Relaxed structures: YNiBi

In YNiBi, every Ni atom was replaced by Pd or Pt. Each began in the structure of YNiBi, and the atoms and the lattice relaxed within its symmetry.

YPdBi (F-43m), relaxed in PBEsol (VASP):
{"group": "F-43m", "cell": {"a": 6.626}, "sites": [["Bi", "4a", 0, 0, 0], ["Pd", "4c", 0.25, 0.25, 0.25], ["Y", "4b", 0, 0, 0.5]]}

YPdBi (F-43m), relaxed in LDA (ABINIT):
{"group": "F-43m", "cell": {"a": 6.566}, "sites": [["Bi", "4a", 0, 0, 0], ["Pd", "4c", 0.25, 0.25, 0.25], ["Y", "4b", 0, 0, 0.5]]}

YPtBi (F-43m), relaxed in PBEsol (VASP):
{"group": "F-43m", "cell": {"a": 6.649}, "sites": [["Bi", "4a", 0, 0, 0], ["Pt", "4c", 0.25, 0.25, 0.25], ["Y", "4b", 0, 0, 0.5]]}

YPdBi (F-43m), held on the lattice of YNiBi, relaxed in PBEsol (VASP):
{"group": "F-43m", "cell": {"a": 6.39}, "sites": [["Bi", "4a", 0, 0, 0], ["Pd", "4c", 0.25, 0.25, 0.25], ["Y", "4b", 0, 0, 0.5]]}

YPdBi (F-43m), held on the lattice of YNiBi, relaxed in LDA (ABINIT):
{"group": "F-43m", "cell": {"a": 6.329}, "sites": [["Bi", "4a", 0, 0, 0], ["Pd", "4c", 0.25, 0.25, 0.25], ["Y", "4b", 0, 0, 0.5]]}
